Relaxed structures: Cs4TiGeCl12

Hydrostatic pressure was applied to Cs4TiGeCl12. The atoms and the lattice relaxed at each pressure.

Cs4TiGeCl12 (R-3m), at 2 GPa, relaxed in PBE:
{"group": "R-3m", "cell": {"a": 7.135, "c": 34.925}, "sites": [["Cl", "18h", 0.022, 0.511, 0.6277], ["Cl", "18h", 0.0257, 0.5128, 0.1281], ["Cs", "6c", 0, 0, 0.125], ["Cs", "6c", 0, 0, 0.3749], ["Ge", "3b", 0, 0, 0.5], ["Ti", "3a", 0, 0, 0]]}

Cs4TiGeCl12 (R-3m), at 4 GPa, relaxed in PBE:
{"group": "R-3m", "cell": {"a": 6.942, "c": 33.983}, "sites": [["Cl", "18h", 0.0148, 0.5074, 0.6268], ["Cl", "18h", 0.0184, 0.5092, 0.1272], ["Cs", "6c", 0, 0, 0.125], ["Cs", "6c", 0, 0, 0.3749], ["Ge", "3b", 0, 0, 0.5], ["Ti", "3a", 0, 0, 0]]}

Cs4TiGeCl12 (R-3m), at 8 GPa, relaxed in PBE:
{"group": "R-3m", "cell": {"a": 6.707, "c": 32.833}, "sites": [["Cl", "18h", 0.0062, 0.5031, 0.6257], ["Cl", "18h", 0.0098, 0.5049, 0.1261], ["Cs", "6c", 0, 0, 0.125], ["Cs", "6c", 0, 0, 0.3749], ["Ge", "3b", 0, 0, 0.5], ["Ti", "3a", 0, 0, 0]]}
